Relaxed structures: InGa2N2As

Hydrostatic pressure was applied to InGa2N2As. The atoms and the lattice relaxed at each pressure.

InGa2N2As (P3m1), relaxed in LDA (VASP):
{"group": "P3m1", "cell": {"a": 3.521, "c": 8.797}, "sites": [["As", "1b", "1/3", "2/3", 0.9236], ["Ga", "1a", 0, 0, 0.0512], ["Ga", "1c", "2/3", "1/3", 0.3299], ["In", "1b", "1/3", "2/3", 0.6281], ["N", "1a", 0, 0, 0.2695], ["N", "1c", "2/3", "1/3", 0.5477]]}

InGa2N2As (P3m1), relaxed in r2SCAN+D4 (our DFT code):
{"group": "P3m1", "cell": {"a": 3.554, "c": 8.821}, "sites": [["As", "1b", "1/3", "2/3", 0.9249], ["Ga", "1a", 0, 0, 0.0497], ["Ga", "1c", "2/3", "1/3", 0.3299], ["In", "1b", "1/3", "2/3", 0.6285], ["N", "1a", 0, 0, 0.269], ["N", "1c", "2/3", "1/3", 0.548]]}

InGa2N2As (P3m1), relaxed in OFR2 (VASP):
{"group": "P3m1", "cell": {"a": 3.561, "c": 8.84}, "sites": [["As", "1b", "1/3", "2/3", 0.9245], ["Ga", "1a", 0, 0, 0.0497], ["Ga", "1c", "2/3", "1/3", 0.3298], ["In", "1b", "1/3", "2/3", 0.6285], ["N", "1a", 0, 0, 0.2692], ["N", "1c", "2/3", "1/3", 0.5482]]}

InGa2N2As (P3m1), relaxed in vdW-DF-cx (SIESTA):
{"group": "P3m1", "cell": {"a": 3.6, "c": 8.952}, "sites": [["As", "1b", "1/3", "2/3", 0.9234], ["Ga", "1a", 0, 0, 0.0511], ["Ga", "1c", "2/3", "1/3", 0.3298], ["In", "1b", "1/3", "2/3", 0.6274], ["N", "1a", 0, 0, 0.2701], ["N", "1c", "2/3", "1/3", 0.5483]]}

InGa2N2As (P3m1), at 5 GPa, relaxed in r2SCAN (our DFT code):
{"group": "P3m1", "cell": {"a": 3.516, "c": 8.746}, "sites": [["As", "1b", "1/3", "2/3", 0.924], ["Ga", "1a", 0, 0, 0.0499], ["Ga", "1c", "2/3", "1/3", 0.3294], ["In", "1b", "1/3", "2/3", 0.6291], ["N", "1a", 0, 0, 0.2697], ["N", "1c", "2/3", "1/3", 0.548]]}

InGa2N2As (P3m1), at 5 GPa, relaxed in PBEsol (our DFT code):
{"group": "P3m1", "cell": {"a": 3.499, "c": 8.765}, "sites": [["As", "1b", "1/3", "2/3", 0.9224], ["Ga", "1a", 0, 0, 0.0514], ["Ga", "1c", "2/3", "1/3", 0.3292], ["In", "1b", "1/3", "2/3", 0.6287], ["N", "1a", 0, 0, 0.2704], ["N", "1c", "2/3", "1/3", 0.5478]]}

InGa2N2As (P3m1), at 5 GPa, relaxed in r2SCAN+D4 (our DFT code):
{"group": "P3m1", "cell": {"a": 3.504, "c": 8.723}, "sites": [["As", "1b", "1/3", "2/3", 0.9237], ["Ga", "1a", 0, 0, 0.05], ["Ga", "1c", "2/3", "1/3", 0.3293], ["In", "1b", "1/3", "2/3", 0.6292], ["N", "1a", 0, 0, 0.2699], ["N", "1c", "2/3", "1/3", 0.548]]}

InGa2N2As (P3m1), at 5 GPa, relaxed in OFR2 (VASP):
{"group": "P3m1", "cell": {"a": 3.509, "c": 8.741}, "sites": [["As", "1b", "1/3", "2/3", 0.9233], ["Ga", "1a", 0, 0, 0.05], ["Ga", "1c", "2/3", "1/3", 0.3293], ["In", "1b", "1/3", "2/3", 0.6292], ["N", "1a", 0, 0, 0.2701], ["N", "1c", "2/3", "1/3", 0.5481]]}

InGa2N2As (P3m1), at 5 GPa, relaxed in HSE06 (our DFT code):
{"group": "P3m1", "cell": {"a": 3.512, "c": 8.748}, "sites": [["As", "1b", "1/3", "2/3", 0.9231], ["Ga", "1a", 0, 0, 0.0501], ["Ga", "1c", "2/3", "1/3", 0.3297], ["In", "1b", "1/3", "2/3", 0.6289], ["N", "1a", 0, 0, 0.2698], ["N", "1c", "2/3", "1/3", 0.5484]]}

InGa2N2As (P3m1), at 5 GPa, relaxed in vdW-DF-cx (SIESTA):
{"group": "P3m1", "cell": {"a": 3.541, "c": 8.836}, "sites": [["As", "1b", "1/3", "2/3", 0.9221], ["Ga", "1a", 0, 0, 0.0513], ["Ga", "1c", "2/3", "1/3", 0.3291], ["In", "1b", "1/3", "2/3", 0.6282], ["N", "1a", 0, 0, 0.2711], ["N", "1c", "2/3", "1/3", 0.5482]]}

InGa2N2As (P3m1), at 10 GPa, relaxed in r2SCAN (our DFT code):
{"group": "P3m1", "cell": {"a": 3.472, "c": 8.663}, "sites": [["As", "1b", "1/3", "2/3", 0.923], ["Ga", "1a", 0, 0, 0.0502], ["Ga", "1c", "2/3", "1/3", 0.3288], ["In", "1b", "1/3", "2/3", 0.6297], ["N", "1a", 0, 0, 0.2704], ["N", "1c", "2/3", "1/3", 0.5479]]}

InGa2N2As (P3m1), at 10 GPa, relaxed in PBEsol (our DFT code):
{"group": "P3m1", "cell": {"a": 3.455, "c": 8.678}, "sites": [["As", "1b", "1/3", "2/3", 0.9214], ["Ga", "1a", 0, 0, 0.0517], ["Ga", "1c", "2/3", "1/3", 0.3287], ["In", "1b", "1/3", "2/3", 0.6294], ["N", "1a", 0, 0, 0.2712], ["N", "1c", "2/3", "1/3", 0.5477]]}

InGa2N2As (P3m1), at 10 GPa, relaxed in r2SCAN+D4 (our DFT code):
{"group": "P3m1", "cell": {"a": 3.461, "c": 8.642}, "sites": [["As", "1b", "1/3", "2/3", 0.9228], ["Ga", "1a", 0, 0, 0.0503], ["Ga", "1c", "2/3", "1/3", 0.3287], ["In", "1b", "1/3", "2/3", 0.6297], ["N", "1a", 0, 0, 0.2706], ["N", "1c", "2/3", "1/3", 0.5478]]}

InGa2N2As (P3m1), at 10 GPa, relaxed in OFR2 (VASP):
{"group": "P3m1", "cell": {"a": 3.464, "c": 8.658}, "sites": [["As", "1b", "1/3", "2/3", 0.9224], ["Ga", "1a", 0, 0, 0.0503], ["Ga", "1c", "2/3", "1/3", 0.3286], ["In", "1b", "1/3", "2/3", 0.63], ["N", "1a", 0, 0, 0.2708], ["N", "1c", "2/3", "1/3", 0.548]]}

InGa2N2As (P3m1), at 10 GPa, relaxed in HSE06 (our DFT code):
{"group": "P3m1", "cell": {"a": 3.469, "c": 8.665}, "sites": [["As", "1b", "1/3", "2/3", 0.9222], ["Ga", "1a", 0, 0, 0.0504], ["Ga", "1c", "2/3", "1/3", 0.3292], ["In", "1b", "1/3", "2/3", 0.6294], ["N", "1a", 0, 0, 0.2705], ["N", "1c", "2/3", "1/3", 0.5483]]}

InGa2N2As (P3m1), at 10 GPa, relaxed in vdW-DF-cx (SIESTA):
{"group": "P3m1", "cell": {"a": 3.492, "c": 8.74}, "sites": [["As", "1b", "1/3", "2/3", 0.9212], ["Ga", "1a", 0, 0, 0.0518], ["Ga", "1c", "2/3", "1/3", 0.3284], ["In", "1b", "1/3", "2/3", 0.6286], ["N", "1a", 0, 0, 0.272], ["N", "1c", "2/3", "1/3", 0.548]]}

InGa2N2As (P3m1), at 15 GPa, relaxed in r2SCAN (our DFT code):
{"group": "P3m1", "cell": {"a": 3.434, "c": 8.592}, "sites": [["As", "1b", "1/3", "2/3", 0.9222], ["Ga", "1a", 0, 0, 0.0506], ["Ga", "1c", "2/3", "1/3", 0.3283], ["In", "1b", "1/3", "2/3", 0.6302], ["N", "1a", 0, 0, 0.2711], ["N", "1c", "2/3", "1/3", 0.5477]]}

InGa2N2As (P3m1), at 15 GPa, relaxed in PBEsol (our DFT code):
{"group": "P3m1", "cell": {"a": 3.416, "c": 8.605}, "sites": [["As", "1b", "1/3", "2/3", 0.9206], ["Ga", "1a", 0, 0, 0.052], ["Ga", "1c", "2/3", "1/3", 0.3282], ["In", "1b", "1/3", "2/3", 0.63], ["N", "1a", 0, 0, 0.2718], ["N", "1c", "2/3", "1/3", 0.5474]]}

InGa2N2As (P3m1), at 15 GPa, relaxed in LDA (VASP):
{"group": "P3m1", "cell": {"a": 3.394, "c": 8.55}, "sites": [["As", "1b", "1/3", "2/3", 0.9207], ["Ga", "1a", 0, 0, 0.0519], ["Ga", "1c", "2/3", "1/3", 0.3283], ["In", "1b", "1/3", "2/3", 0.63], ["N", "1a", 0, 0, 0.2717], ["N", "1c", "2/3", "1/3", 0.5473]]}

InGa2N2As (P3m1), at 15 GPa, relaxed in r2SCAN+D4 (our DFT code):
{"group": "P3m1", "cell": {"a": 3.424, "c": 8.573}, "sites": [["As", "1b", "1/3", "2/3", 0.922], ["Ga", "1a", 0, 0, 0.0507], ["Ga", "1c", "2/3", "1/3", 0.3283], ["In", "1b", "1/3", "2/3", 0.6302], ["N", "1a", 0, 0, 0.2712], ["N", "1c", "2/3", "1/3", 0.5476]]}

InGa2N2As (P3m1), at 15 GPa, relaxed in OFR2 (VASP):
{"group": "P3m1", "cell": {"a": 3.426, "c": 8.586}, "sites": [["As", "1b", "1/3", "2/3", 0.9216], ["Ga", "1a", 0, 0, 0.0508], ["Ga", "1c", "2/3", "1/3", 0.3281], ["In", "1b", "1/3", "2/3", 0.6304], ["N", "1a", 0, 0, 0.2715], ["N", "1c", "2/3", "1/3", 0.5477]]}

InGa2N2As (P3m1), at 15 GPa, relaxed in HSE06 (our DFT code):
{"group": "P3m1", "cell": {"a": 3.432, "c": 8.594}, "sites": [["As", "1b", "1/3", "2/3", 0.9214], ["Ga", "1a", 0, 0, 0.0507], ["Ga", "1c", "2/3", "1/3", 0.3287], ["In", "1b", "1/3", "2/3", 0.6299], ["N", "1a", 0, 0, 0.2712], ["N", "1c", "2/3", "1/3", 0.5482]]}

InGa2N2As (P3m1), at 15 GPa, relaxed in vdW-DF-cx (SIESTA):
{"group": "P3m1", "cell": {"a": 3.451, "c": 8.661}, "sites": [["As", "1b", "1/3", "2/3", 0.9203], ["Ga", "1a", 0, 0, 0.0521], ["Ga", "1c", "2/3", "1/3", 0.3281], ["In", "1b", "1/3", "2/3", 0.6291], ["N", "1a", 0, 0, 0.2727], ["N", "1c", "2/3", "1/3", 0.5478]]}
